Relaxed structures: GeSi7C2

Hydrostatic pressure was applied to GeSi7C2. The atoms and the lattice relaxed at each pressure.

GeSi7C2 (R3m), relaxed in SG4 (VASP):
{"group": "R3m", "cell": {"a": 3.518, "c": 44.716}, "sites": [["C", "3a", 0, 0, 0.3037], ["C", "3a", 0, 0, 0.695], ["Ge", "3a", 0, 0, 0.6505], ["Si", "3a", 0, 0, 0.0401], ["Si", "3a", 0, 0, 0.0923], ["Si", "3a", 0, 0, 0.2615], ["Si", "3a", 0, 0, 0.4474], ["Si", "3a", 0, 0, 0.4992], ["Si", "3a", 0, 0, 0.8543], ["Si", "3a", 0, 0, 0.906]]}

GeSi7C2 (R3m), relaxed in r2SCAN+SOC (our DFT code):
{"group": "R3m", "cell": {"a": 3.573, "c": 44.524}, "sites": [["C", "3a", 0, 0, 0.3032], ["C", "3a", 0, 0, 0.695], ["Ge", "3a", 0, 0, 0.6503], ["Si", "3a", 0, 0, 0.0408], ["Si", "3a", 0, 0, 0.0934], ["Si", "3a", 0, 0, 0.2605], ["Si", "3a", 0, 0, 0.4473], ["Si", "3a", 0, 0, 0.4998], ["Si", "3a", 0, 0, 0.8537], ["Si", "3a", 0, 0, 0.9061]]}

GeSi7C2 (R3m), relaxed in HSE12s (our DFT code):
{"group": "R3m", "cell": {"a": 3.556, "c": 44.438}, "sites": [["C", "3a", 0, 0, 0.3033], ["C", "3a", 0, 0, 0.6949], ["Ge", "3a", 0, 0, 0.6502], ["Si", "3a", 0, 0, 0.0407], ["Si", "3a", 0, 0, 0.0933], ["Si", "3a", 0, 0, 0.2606], ["Si", "3a", 0, 0, 0.4473], ["Si", "3a", 0, 0, 0.4998], ["Si", "3a", 0, 0, 0.8538], ["Si", "3a", 0, 0, 0.9062]]}

GeSi7C2 (R3m), at 2 GPa, relaxed in r2SCAN (our DFT code):
{"group": "R3m", "cell": {"a": 3.548, "c": 44.354}, "sites": [["C", "3a", 0, 0, 0.3033], ["C", "3a", 0, 0, 0.6951], ["Ge", "3a", 0, 0, 0.6503], ["Si", "3a", 0, 0, 0.0407], ["Si", "3a", 0, 0, 0.0932], ["Si", "3a", 0, 0, 0.2606], ["Si", "3a", 0, 0, 0.4473], ["Si", "3a", 0, 0, 0.4997], ["Si", "3a", 0, 0, 0.8538], ["Si", "3a", 0, 0, 0.9061]]}

GeSi7C2 (R3m), at 2 GPa, relaxed in PBEsol (our DFT code):
{"group": "R3m", "cell": {"a": 3.513, "c": 44.585}, "sites": [["C", "3a", 0, 0, 0.3037], ["C", "3a", 0, 0, 0.695], ["Ge", "3a", 0, 0, 0.6505], ["Si", "3a", 0, 0, 0.0402], ["Si", "3a", 0, 0, 0.0924], ["Si", "3a", 0, 0, 0.2614], ["Si", "3a", 0, 0, 0.4473], ["Si", "3a", 0, 0, 0.4992], ["Si", "3a", 0, 0, 0.8543], ["Si", "3a", 0, 0, 0.906]]}

GeSi7C2 (R3m), at 2 GPa, relaxed in SG4 (VASP):
{"group": "R3m", "cell": {"a": 3.489, "c": 44.621}, "sites": [["C", "3a", 0, 0, 0.3039], ["C", "3a", 0, 0, 0.6949], ["Ge", "3a", 0, 0, 0.6505], ["Si", "3a", 0, 0, 0.04], ["Si", "3a", 0, 0, 0.0921], ["Si", "3a", 0, 0, 0.2617], ["Si", "3a", 0, 0, 0.4475], ["Si", "3a", 0, 0, 0.4991], ["Si", "3a", 0, 0, 0.8544], ["Si", "3a", 0, 0, 0.9059]]}

GeSi7C2 (R3m), at 2 GPa, relaxed in r2SCAN+SOC (our DFT code):
{"group": "R3m", "cell": {"a": 3.548, "c": 44.354}, "sites": [["C", "3a", 0, 0, 0.3049], ["C", "3a", 0, 0, 0.6967], ["Ge", "3a", 0, 0, 0.3497], ["Si", "3a", 0, 0, 0.0939], ["Si", "3a", 0, 0, 0.1462], ["Si", "3a", 0, 0, 0.5003], ["Si", "3a", 0, 0, 0.5527], ["Si", "3a", 0, 0, 0.7394], ["Si", "3a", 0, 0, 0.9068], ["Si", "3a", 0, 0, 0.9593]]}

GeSi7C2 (R3m), at 2 GPa, relaxed in HSE06 (our DFT code):
{"group": "R3m", "cell": {"a": 3.539, "c": 44.326}, "sites": [["C", "3a", 0, 0, 0.3034], ["C", "3a", 0, 0, 0.695], ["Ge", "3a", 0, 0, 0.6502], ["Si", "3a", 0, 0, 0.0407], ["Si", "3a", 0, 0, 0.0931], ["Si", "3a", 0, 0, 0.2606], ["Si", "3a", 0, 0, 0.4473], ["Si", "3a", 0, 0, 0.4997], ["Si", "3a", 0, 0, 0.8539], ["Si", "3a", 0, 0, 0.9061]]}

GeSi7C2 (R3m), at 2 GPa, relaxed in HSE12s (our DFT code):
{"group": "R3m", "cell": {"a": 3.532, "c": 44.274}, "sites": [["C", "3a", 0, 0, 0.3051], ["C", "3a", 0, 0, 0.6966], ["Ge", "3a", 0, 0, 0.3498], ["Si", "3a", 0, 0, 0.0938], ["Si", "3a", 0, 0, 0.1461], ["Si", "3a", 0, 0, 0.5003], ["Si", "3a", 0, 0, 0.5527], ["Si", "3a", 0, 0, 0.7393], ["Si", "3a", 0, 0, 0.9069], ["Si", "3a", 0, 0, 0.9594]]}

GeSi7C2 (R3m), at 4 GPa, relaxed in r2SCAN (our DFT code):
{"group": "R3m", "cell": {"a": 3.524, "c": 44.209}, "sites": [["C", "3a", 0, 0, 0.3049], ["C", "3a", 0, 0, 0.6966], ["Ge", "3a", 0, 0, 0.3497], ["Si", "3a", 0, 0, 0.094], ["Si", "3a", 0, 0, 0.1461], ["Si", "3a", 0, 0, 0.5005], ["Si", "3a", 0, 0, 0.5527], ["Si", "3a", 0, 0, 0.7392], ["Si", "3a", 0, 0, 0.907], ["Si", "3a", 0, 0, 0.9594]]}

GeSi7C2 (R3m), at 4 GPa, relaxed in PBEsol (our DFT code):
{"group": "R3m", "cell": {"a": 3.487, "c": 44.474}, "sites": [["C", "3a", 0, 0, 0.3049], ["C", "3a", 0, 0, 0.6962], ["Ge", "3a", 0, 0, 0.3495], ["Si", "3a", 0, 0, 0.0941], ["Si", "3a", 0, 0, 0.1456], ["Si", "3a", 0, 0, 0.5009], ["Si", "3a", 0, 0, 0.5526], ["Si", "3a", 0, 0, 0.7385], ["Si", "3a", 0, 0, 0.9078], ["Si", "3a", 0, 0, 0.9599]]}

GeSi7C2 (R3m), at 4 GPa, relaxed in SG4 (VASP):
{"group": "R3m", "cell": {"a": 3.456, "c": 44.617}, "sites": [["C", "3a", 0, 0, 0.3051], ["C", "3a", 0, 0, 0.696], ["Ge", "3a", 0, 0, 0.3494], ["Si", "3a", 0, 0, 0.0942], ["Si", "3a", 0, 0, 0.1454], ["Si", "3a", 0, 0, 0.501], ["Si", "3a", 0, 0, 0.5524], ["Si", "3a", 0, 0, 0.738], ["Si", "3a", 0, 0, 0.9083], ["Si", "3a", 0, 0, 0.9602]]}

GeSi7C2 (R3m), at 4 GPa, relaxed in r2SCAN+SOC (our DFT code):
{"group": "R3m", "cell": {"a": 3.524, "c": 44.208}, "sites": [["C", "3a", 0, 0, 0.3049], ["C", "3a", 0, 0, 0.6966], ["Ge", "3a", 0, 0, 0.3497], ["Si", "3a", 0, 0, 0.094], ["Si", "3a", 0, 0, 0.1461], ["Si", "3a", 0, 0, 0.5005], ["Si", "3a", 0, 0, 0.5527], ["Si", "3a", 0, 0, 0.7392], ["Si", "3a", 0, 0, 0.907], ["Si", "3a", 0, 0, 0.9594]]}

GeSi7C2 (R3m), at 4 GPa, relaxed in HSE06 (our DFT code):
{"group": "R3m", "cell": {"a": 3.517, "c": 44.17}, "sites": [["C", "3a", 0, 0, 0.3035], ["C", "3a", 0, 0, 0.695], ["Ge", "3a", 0, 0, 0.6503], ["Si", "3a", 0, 0, 0.0406], ["Si", "3a", 0, 0, 0.093], ["Si", "3a", 0, 0, 0.2608], ["Si", "3a", 0, 0, 0.4473], ["Si", "3a", 0, 0, 0.4996], ["Si", "3a", 0, 0, 0.8539], ["Si", "3a", 0, 0, 0.9061]]}

GeSi7C2 (R3m), at 4 GPa, relaxed in HSE12s (our DFT code):
{"group": "R3m", "cell": {"a": 3.511, "c": 44.118}, "sites": [["C", "3a", 0, 0, 0.305], ["C", "3a", 0, 0, 0.6965], ["Ge", "3a", 0, 0, 0.3497], ["Si", "3a", 0, 0, 0.0939], ["Si", "3a", 0, 0, 0.1461], ["Si", "3a", 0, 0, 0.5004], ["Si", "3a", 0, 0, 0.5527], ["Si", "3a", 0, 0, 0.7392], ["Si", "3a", 0, 0, 0.907], ["Si", "3a", 0, 0, 0.9595]]}

GeSi7C2 (R3m), at 6 GPa, relaxed in r2SCAN (our DFT code):
{"group": "R3m", "cell": {"a": 3.5, "c": 44.09}, "sites": [["C", "3a", 0, 0, 0.3048], ["C", "3a", 0, 0, 0.6965], ["Ge", "3a", 0, 0, 0.3496], ["Si", "3a", 0, 0, 0.0941], ["Si", "3a", 0, 0, 0.146], ["Si", "3a", 0, 0, 0.5006], ["Si", "3a", 0, 0, 0.5527], ["Si", "3a", 0, 0, 0.7391], ["Si", "3a", 0, 0, 0.9072], ["Si", "3a", 0, 0, 0.9595]]}

GeSi7C2 (R3m), at 6 GPa, relaxed in PBEsol (our DFT code):
{"group": "R3m", "cell": {"a": 3.462, "c": 44.385}, "sites": [["C", "3a", 0, 0, 0.3049], ["C", "3a", 0, 0, 0.6961], ["Ge", "3a", 0, 0, 0.3495], ["Si", "3a", 0, 0, 0.0942], ["Si", "3a", 0, 0, 0.1455], ["Si", "3a", 0, 0, 0.501], ["Si", "3a", 0, 0, 0.5525], ["Si", "3a", 0, 0, 0.7383], ["Si", "3a", 0, 0, 0.908], ["Si", "3a", 0, 0, 0.96]]}

GeSi7C2 (R3m), at 6 GPa, relaxed in SG4 (VASP):
{"group": "R3m", "cell": {"a": 3.417, "c": 44.742}, "sites": [["C", "3a", 0, 0, 0.3052], ["C", "3a", 0, 0, 0.6959], ["Ge", "3a", 0, 0, 0.3493], ["Si", "3a", 0, 0, 0.0943], ["Si", "3a", 0, 0, 0.145], ["Si", "3a", 0, 0, 0.5013], ["Si", "3a", 0, 0, 0.5522], ["Si", "3a", 0, 0, 0.7376], ["Si", "3a", 0, 0, 0.9088], ["Si", "3a", 0, 0, 0.9603]]}

GeSi7C2 (R3m), at 6 GPa, relaxed in r2SCAN+SOC (our DFT code):
{"group": "R3m", "cell": {"a": 3.5, "c": 44.092}, "sites": [["C", "3a", 0, 0, 0.3048], ["C", "3a", 0, 0, 0.6965], ["Ge", "3a", 0, 0, 0.3496], ["Si", "3a", 0, 0, 0.0941], ["Si", "3a", 0, 0, 0.146], ["Si", "3a", 0, 0, 0.5006], ["Si", "3a", 0, 0, 0.5527], ["Si", "3a", 0, 0, 0.7391], ["Si", "3a", 0, 0, 0.9072], ["Si", "3a", 0, 0, 0.9595]]}

GeSi7C2 (R3m), at 6 GPa, relaxed in HSE06 (our DFT code):
{"group": "R3m", "cell": {"a": 3.495, "c": 44.036}, "sites": [["C", "3a", 0, 0, 0.3036], ["C", "3a", 0, 0, 0.6951], ["Ge", "3a", 0, 0, 0.6503], ["Si", "3a", 0, 0, 0.0405], ["Si", "3a", 0, 0, 0.0928], ["Si", "3a", 0, 0, 0.2609], ["Si", "3a", 0, 0, 0.4473], ["Si", "3a", 0, 0, 0.4995], ["Si", "3a", 0, 0, 0.854], ["Si", "3a", 0, 0, 0.906]]}

GeSi7C2 (R3m), at 6 GPa, relaxed in HSE12s (our DFT code):
{"group": "R3m", "cell": {"a": 3.49, "c": 43.984}, "sites": [["C", "3a", 0, 0, 0.305], ["C", "3a", 0, 0, 0.6964], ["Ge", "3a", 0, 0, 0.3497], ["Si", "3a", 0, 0, 0.0939], ["Si", "3a", 0, 0, 0.146], ["Si", "3a", 0, 0, 0.5005], ["Si", "3a", 0, 0, 0.5527], ["Si", "3a", 0, 0, 0.7391], ["Si", "3a", 0, 0, 0.9072], ["Si", "3a", 0, 0, 0.9595]]}
